Computed properties of Ti2Zr2C3N (R-3m)

Ti2Zr2C3N was built from Hf2Zr2C3N (R-3m; itself made from Hf4C3N by substitution) by replacing Hf by Ti.

VASP relaxed the cell in r2SCAN, with PBE PAW potentials (C, N, Ti_sv, Zr_sv), a 520 eV cutoff, Gaussian smearing of 0.1 eV. A copy was also relaxed with PBEsol (VASP) and the machine-learned potential PET-OMAD-S.

Computing times, on virtual CPUs of a shared Intel Xeon server
Method | k-points | One run
r2SCAN (VASP) | 14×14×14 | 4 min on 6 CPUs
PBEsol (VASP) | 14×14×14 | 4.6 min on 2 CPUs
LAK (VASP) | 14×14×14 | 6.7 min on 4 CPUs
PET-OMAD-S | n/a | under 1 s on 1 CPU
One run is the wall time to compute the 8-atom cell from scratch, at fixed geometry with those k-points, plus any analysis of its bands, orbitals and charges, which differs between methods.

The formation energy's elemental references include diamond-cubic C. The density of states is a broadened average over interpolated bands, and can be 20% or more from the value at the Fermi level itself.

Trigonal, R-3m (No. 166, hexagonal axes), with a = 3.190 Å, c = 31.240 Å
C 6c (0, 0, 0.2567), 3b (0, 0, 1/2)
N 3a (0, 0, 0)
Zr 6c (0, 0, 0.1228)
Ti 6c (0, 0, 0.3729)

Formation energy (eV/atom): r2SCAN gives −1.235, PBEsol gives −1.124, PET-OMAD-S gives −1.156
Volume per atom (Å³): r2SCAN gives 11.47, PBEsol gives 11.19, PET-OMAD-S gives 11.13
Bulk modulus (GPa): PET-OMAD-S gives 231
Density of states at E_F (states/eV per atom): r2SCAN gives 0.22, PBEsol gives 0.24

It has no band gap in r2SCAN.

At 0 K, PET-OMAD-S finds no imaginary vibration in a supercell of 32 atoms.